Relaxed structures: ScSn3

The amount of Lu in ScSn3 was varied, by putting it in place of one Sc atom in cells of 24 and 16 atoms. In each cell the atoms and the lattice relaxed.

ScSn3 (P63/mmc), relaxed in WC (SIESTA):
{"group": "P6_3/mmc", "cell": {"a": 6.299, "c": 5.663}, "sites": [["Sc", "2d", "1/3", "2/3", 0.75], ["Sn", "6h", 0.1687, 0.3375, 0.25]]}

Lu substituting for Sc in ScSn3 (P63/mmc), 16.7% Lu, relaxed in r2SCAN (VASP):
{"group": "R32", "cell": {"a": 10.923, "c": 17.271}, "sites": [["Lu", "3a", 0, 0, 0], ["Sc", "6c", 0, 0, 0.3334], ["Sc", "9e", 0, 0.666, 0.5], ["Sn", "9d", 0, 0.5016, 0], ["Sn", "9e", 0, 0.1649, 0.5], ["Sn", "18f", 0.0002, 0.1659, 0.1676], ["Sn", "18f", 0.0035, 0.5034, 0.333]]}

Lu substituting for Sc in ScSn3 (P63/mmc), 16.7% Lu, relaxed in PBEsol (VASP):
{"group": "R32", "cell": {"a": 10.855, "c": 16.963}, "sites": [["Lu", "3a", 0, 0, 0], ["Sc", "6c", 0, 0, 0.3335], ["Sc", "9e", 0, 0.666, 0.5], ["Sn", "9d", 0, 0.5014, 0], ["Sn", "9e", 0, 0.1651, 0.5], ["Sn", "18f", 0.0003, 0.1662, 0.1675], ["Sn", "18f", 0.0032, 0.503, 0.333]]}

Lu substituting for Sc in ScSn3 (P63/mmc), 16.7% Lu, relaxed in WC (SIESTA):
{"group": "R32", "cell": {"a": 10.928, "c": 17.05}, "sites": [["Lu", "3a", 0, 0, 0], ["Sc", "6c", 0, 0, 0.3336], ["Sc", "9e", 0, 0.6657, 0.5], ["Sn", "9d", 0, 0.5017, 0], ["Sn", "9e", 0, 0.1648, 0.5], ["Sn", "18f", 0.0003, 0.1659, 0.1677], ["Sn", "18f", 0.0028, 0.5031, 0.333]]}

Lu substituting for Sc in ScSn3 (P63/mmc), 25% Lu, relaxed in r2SCAN (VASP):
{"group": "P-6m2", "cell": {"a": 6.336, "c": 11.414}, "sites": [["Lu", "1e", "2/3", "1/3", 0], ["Sc", "1f", "2/3", "1/3", 0.5], ["Sc", "2h", "1/3", "2/3", 0.2493], ["Sn", "3j", 0.1679, 0.3357, 0], ["Sn", "3k", 0.1684, 0.3368, 0.5], ["Sn", "6n", 0.3349, 0.1675, 0.2524]]}

Lu substituting for Sc in ScSn3 (P63/mmc), 25% Lu, relaxed in PBEsol (VASP):
{"group": "P-6m2", "cell": {"a": 6.297, "c": 11.218}, "sites": [["Lu", "1e", "2/3", "1/3", 0], ["Sc", "1f", "2/3", "1/3", 0.5], ["Sc", "2h", "1/3", "2/3", 0.2496], ["Sn", "3j", 0.1677, 0.3354, 0], ["Sn", "3k", 0.1682, 0.3364, 0.5], ["Sn", "6n", 0.3347, 0.1673, 0.2522]]}

Lu substituting for Sc in ScSn3 (P63/mmc), 25% Lu, relaxed in WC (SIESTA):
{"group": "P-6m2", "cell": {"a": 6.336, "c": 11.293}, "sites": [["Lu", "1e", "2/3", "1/3", 0], ["Sc", "1f", "2/3", "1/3", 0.5], ["Sc", "2h", "1/3", "2/3", 0.2489], ["Sn", "3j", 0.1678, 0.3356, 0], ["Sn", "3k", 0.1688, 0.3375, 0.5], ["Sn", "6n", 0.3352, 0.1676, 0.2523]]}
